Relaxed structures: MoAl

In MoAl, one Al atom in 16 was replaced by Zn or Ge. All runs used one cell of 32 atoms, in which the atoms and the lattice relaxed.

MoAl (Fd-3m), relaxed in r2SCAN+SOC:
{"group": "Fd-3m", "origin": 2, "cell": {"a": 6.199}, "sites": [["Al", "8a", 0.125, 0.125, 0.125], ["Mo", "8b", 0.125, 0.125, 0.625]]}

MoAl (Fd-3m), relaxed in HSEsol:
{"group": "Fd-3m", "origin": 2, "cell": {"a": 6.143}, "sites": [["Al", "8a", 0.125, 0.125, 0.125], ["Mo", "8b", 0.125, 0.125, 0.625]]}

MoAl (Fd-3m), relaxed in HSE06:
{"group": "Fd-3m", "origin": 2, "cell": {"a": 6.175}, "sites": [["Al", "8a", 0.125, 0.125, 0.125], ["Mo", "8b", 0.125, 0.125, 0.625]]}

Zn substituting for Al in MoAl (Fd-3m), 1 in 16, relaxed in r2SCAN:
{"group": "F-43m", "cell": {"a": 12.396}, "sites": [["Al", "4b", 0, 0, 0.5], ["Al", "16e", 0.1235, 0.1235, 0.8765], ["Al", "16e", 0.1253, 0.1253, 0.3747], ["Al", "24g", 0.0004, 0.25, 0.75], ["Mo", "4c", 0.25, 0.25, 0.25], ["Mo", "4d", 0.25, 0.25, 0.75], ["Mo", "16e", 0.1248, 0.1248, 0.6248], ["Mo", "16e", 0.1255, 0.1255, 0.1255], ["Mo", "24f", 0, 0, 0.2509], ["Zn", "4a", 0, 0, 0]]}

Zn substituting for Al in MoAl (Fd-3m), 1 in 16, relaxed in PBEsol:
{"group": "F-43m", "cell": {"a": 12.347}, "sites": [["Al", "4b", 0, 0, 0.5], ["Al", "16e", 0.1233, 0.1233, 0.8767], ["Al", "16e", 0.1254, 0.1254, 0.3746], ["Al", "24g", 0.0006, 0.25, 0.75], ["Mo", "4c", 0.25, 0.25, 0.25], ["Mo", "4d", 0.25, 0.25, 0.75], ["Mo", "16e", 0.1248, 0.1248, 0.6248], ["Mo", "16e", 0.1255, 0.1255, 0.1255], ["Mo", "24f", 0, 0, 0.2509], ["Zn", "4a", 0, 0, 0]]}

Zn substituting for Al in MoAl (Fd-3m), 1 in 16, relaxed in r2SCAN+SOC:
{"group": "F-43m", "cell": {"a": 12.397}, "sites": [["Al", "4b", 0, 0, 0.5], ["Al", "16e", 0.1235, 0.1235, 0.8765], ["Al", "16e", 0.1253, 0.1253, 0.3747], ["Al", "24g", 0.0004, 0.25, 0.75], ["Mo", "4c", 0.25, 0.25, 0.25], ["Mo", "4d", 0.25, 0.25, 0.75], ["Mo", "16e", 0.1248, 0.1248, 0.6248], ["Mo", "16e", 0.1255, 0.1255, 0.1255], ["Mo", "24f", 0, 0, 0.2509], ["Zn", "4a", 0, 0, 0]]}

Zn substituting for Al in MoAl (Fd-3m), 1 in 16, relaxed in HSEsol:
{"group": "F-43m", "cell": {"a": 12.286}, "sites": [["Al", "4b", 0, 0, 0.5], ["Al", "16e", 0.1235, 0.1235, 0.8765], ["Al", "16e", 0.1253, 0.1253, 0.3747], ["Al", "24g", 0.0005, 0.25, 0.75], ["Mo", "4c", 0.25, 0.25, 0.25], ["Mo", "4d", 0.25, 0.25, 0.75], ["Mo", "16e", 0.1248, 0.1248, 0.6248], ["Mo", "16e", 0.1256, 0.1256, 0.1256], ["Mo", "24f", 0, 0, 0.2509], ["Zn", "4a", 0, 0, 0]]}

Zn substituting for Al in MoAl (Fd-3m), 1 in 16, relaxed in HSE06:
{"group": "F-43m", "cell": {"a": 12.353}, "sites": [["Al", "4b", 0, 0, 0.5], ["Al", "16e", 0.1237, 0.1237, 0.8763], ["Al", "16e", 0.1253, 0.1253, 0.3747], ["Al", "24g", 0.0005, 0.25, 0.75], ["Mo", "4c", 0.25, 0.25, 0.25], ["Mo", "4d", 0.25, 0.25, 0.75], ["Mo", "16e", 0.1248, 0.1248, 0.6248], ["Mo", "16e", 0.1257, 0.1257, 0.1257], ["Mo", "24f", 0, 0, 0.251], ["Zn", "4a", 0, 0, 0]]}

Ge substituting for Al in MoAl (Fd-3m), 1 in 16, relaxed in r2SCAN:
{"group": "F-43m", "cell": {"a": 12.396}, "sites": [["Al", "4b", 0, 0, 0.5], ["Al", "16e", 0.1249, 0.1249, 0.3751], ["Al", "16e", 0.1264, 0.1264, 0.8736], ["Al", "24g", 0.0005, 0.25, 0.25], ["Ge", "4a", 0, 0, 0], ["Mo", "4c", 0.25, 0.25, 0.25], ["Mo", "4d", 0.25, 0.25, 0.75], ["Mo", "16e", 0.1246, 0.1246, 0.1246], ["Mo", "16e", 0.1248, 0.1248, 0.6248], ["Mo", "24f", 0, 0, 0.2497]]}

Ge substituting for Al in MoAl (Fd-3m), 1 in 16, relaxed in PBEsol:
{"group": "F-43m", "cell": {"a": 12.348}, "sites": [["Al", "4b", 0, 0, 0.5], ["Al", "16e", 0.1249, 0.1249, 0.3751], ["Al", "16e", 0.1263, 0.1263, 0.8737], ["Al", "24g", 0.0005, 0.25, 0.25], ["Ge", "4a", 0, 0, 0], ["Mo", "4c", 0.25, 0.25, 0.25], ["Mo", "4d", 0.25, 0.25, 0.75], ["Mo", "16e", 0.1246, 0.1246, 0.1246], ["Mo", "16e", 0.1248, 0.1248, 0.6248], ["Mo", "24f", 0, 0, 0.2498]]}

Ge substituting for Al in MoAl (Fd-3m), 1 in 16, relaxed in r2SCAN+SOC:
{"group": "F-43m", "cell": {"a": 12.396}, "sites": [["Al", "4b", 0, 0, 0.5], ["Al", "16e", 0.1249, 0.1249, 0.3751], ["Al", "16e", 0.1264, 0.1264, 0.8736], ["Al", "24g", 0.0005, 0.25, 0.25], ["Ge", "4a", 0, 0, 0], ["Mo", "4c", 0.25, 0.25, 0.25], ["Mo", "4d", 0.25, 0.25, 0.75], ["Mo", "16e", 0.1246, 0.1246, 0.1246], ["Mo", "16e", 0.1248, 0.1248, 0.6248], ["Mo", "24f", 0, 0, 0.2497]]}

Ge substituting for Al in MoAl (Fd-3m), 1 in 16, relaxed in HSEsol:
{"group": "F-43m", "cell": {"a": 12.281}, "sites": [["Al", "4b", 0, 0, 0.5], ["Al", "16e", 0.1248, 0.1248, 0.3752], ["Al", "16e", 0.1265, 0.1265, 0.8735], ["Al", "24g", 0.0006, 0.25, 0.25], ["Ge", "4a", 0, 0, 0], ["Mo", "4c", 0.25, 0.25, 0.25], ["Mo", "4d", 0.25, 0.25, 0.75], ["Mo", "16e", 0.1246, 0.1246, 0.1246], ["Mo", "16e", 0.1248, 0.1248, 0.6248], ["Mo", "24f", 0, 0, 0.2495]]}

Ge substituting for Al in MoAl (Fd-3m), 1 in 16, relaxed in HSE06:
{"group": "F-43m", "cell": {"a": 12.347}, "sites": [["Al", "4b", 0, 0, 0.5], ["Al", "16e", 0.1248, 0.1248, 0.3752], ["Al", "16e", 0.1266, 0.1266, 0.8734], ["Al", "24g", 0.0006, 0.25, 0.25], ["Ge", "4a", 0, 0, 0], ["Mo", "4c", 0.25, 0.25, 0.25], ["Mo", "4d", 0.25, 0.25, 0.75], ["Mo", "16e", 0.1247, 0.1247, 0.1247], ["Mo", "16e", 0.1248, 0.1248, 0.6248], ["Mo", "24f", 0, 0, 0.2495]]}
